SnBr2O3S2 (P3121)

SnBr2O3S2 was modelled from CF2O3S2 (P3121) by replacing C by Sn, then replacing F by Br.

We optimised the atoms and lattice with plane-wave r2SCAN+D3(BJ) in VASP, keeping the symmetry. We then ran the hybrid HSE06+D3(BJ) (VASP) on the result. For comparison we relaxed it with rev-vdW-DF2 (VASP).

Computing times, on virtual CPUs of a shared Intel Xeon server
Method | k-points | One run
r2SCAN+D3(BJ) (VASP) | 4×4×2 | not given
r2SCAN+D3(BJ) (GPAW) | 4×4×2 | 35 min on 8 CPUs
rev-vdW-DF2 (VASP) | 4×4×2 | not given
TM (VASP) | 4×4×2 | not given
HSE06+D3(BJ) (VASP) | 2×2×1 | not given
One run is the wall time to compute the 24-atom cell from scratch, at fixed geometry with those k-points, plus any analysis of its bands, orbitals and charges, which differs between methods.

A machine-learned potential finds that this structure, once disturbed, distorts and gains at least 13 meV per atom. The formation energy's elemental references include the Br2 molecule and the S8 molecule.

Property | r2SCAN+D3(BJ) | HSE06+D3(BJ) | rev-vdW-DF2
Band gap (eV) | 0.89 | 1.54 | 0.49
Formation energy (eV/atom) | −0.801 | n/a | −0.816
Volume per atom (Å³) | 21.48 | n/a | 21.77
Harmonic-mean electron mass (m_e) | 1.308 | n/a | n/a
Harmonic-mean hole mass (m_e) | 1.09 | n/a | n/a

In r2SCAN+D3(BJ) the gap is indirect; the valence edge is mainly S p and O p; the conduction edge is mainly S p, Sn s and Br p. Local-orbital LDA in the program SIESTA disagrees on the volume per atom, giving 18.66 Å³.

{"space_group": "P3121 (No. 152)", "abc_angstrom": [6.76, 6.76, 13.024], "angles": [90, 90, 120], "sites": [["Sn", "3a", 0.4017, 0, 0.3333], ["O", "3a", 0.1538, 0.1538, 0], ["O", "6c", 0.3875, 0.1364, 0.1508], ["Br", "6c", 0.0462, 0.6377, 0.2954], ["S", "6c", 0.2728, 0.2639, 0.1141]]}

Sn has 2 Br at 2.48 and 2 S at 2.68 Å.